Magnetic moments of Sr3Ni8Pb3 (Pnnm)

The starting structure is that of Sr3Au8Sn3 (Pnnm), with Au replaced by Ni, and Sn replaced by Pb.

VASP relaxed the atoms and the lattice in PBE, with PBE PAW potentials (Ni_pv, Sr_sv, Pb_d), a 520 eV cutoff, Gaussian smearing of 0.1 eV and 3×2×6 k-points along the computed cell's own vectors. The spins are collinear and spin–orbit coupling is left out, so no moment has an orbital part. An atom's moment is the part within a sphere round it, so the atoms' moments needn't add up to the cell's.

Computing times, on virtual CPUs of a shared server
Method | k-points | Work | Runs | Total CPU time
PBE (VASP) | 3×2×6 | 1 cell of 28 atoms, relaxed | 4 | 10 h
A total includes any relaxation, mostly from another method's geometry, and further runs for band edges, spin states, other properties or references, whose cells and meshes can differ.

The atoms moved far, or the cell changed much in shape, as it relaxed. So its bonds may not be those of the starting structure. The PBE formation energy is against the pure elements, each relaxed by the same method, and has no fitted corrections. In a test on known compounds, such values lay typically 0.05 eV per atom from measured enthalpies, and over 0.18 in one case of ten. It doesn't show whether the crystal is stable against other compounds.

The crystal is orthorhombic, Pnnm (No. 58), with a = 10.537 Å, b = 12.624 Å, c = 4.196 Å. These and the sites are of the conventional cell, and the computed one has 28 atoms.

Element | Site | Position | Spin moment in PBE (μB)
Ni | 4g | 0.2036, 0.0206, 0 | 0.00
Ni | 4g | 0.2775, 0.4129, 0 | 0.00
Ni | 4g | 0.2799, 0.6148, 0 | 0.00
Ni | 4g | 0.2561, 0.2084, 0 | 0.00
Sr | 4g | 0.0339, 0.7950, 0 | 0.00
Sr | 2c | 0, 1/2, 0 | 0.00
Pb | 4g | 0.6590, 0.1700, 0 | 0.00
Pb | 2b | 0, 0, 1/2 | 0.00

Property | Method and value
Net spin moment of the 28-atom cell | PBE gives 0.00 μB
Formation energy | PBE gives −0.053 eV/atom
Volume | PBE gives 19.93 Å³ per atom

In PBE the state given has no atom with a moment of 0.1 μB or more, and no gap or one of under 0.1 eV. Its spins started with sizes of 1.5 μB on Ni. The crystal was relaxed from a start with parallel spins. No antiparallel start was tried, and one might keep its moments. The relaxation kept the symmetry of the atoms and their starting spins. Any distortions of under 0.02 Å were then averaged out.